Relaxed structures: BaLaFe2O6

In BaLaFe2O6, every Fe atom was replaced by Ti or Zr. Each began in the structure of BaLaFe2O6, and the atoms and the lattice relaxed within its symmetry.

BaLaTi2O6 (Fm-3m), held on the lattice of BaLaFe2O6, relaxed in LDA:
{"group": "Fm-3m", "cell": {"a": 7.601}, "sites": [["Ba", "4b", 0, 0, 0.5], ["La", "4a", 0, 0, 0], ["O", "24d", 0, 0.25, 0.25], ["Ti", "8c", 0.25, 0.25, 0.25]]}
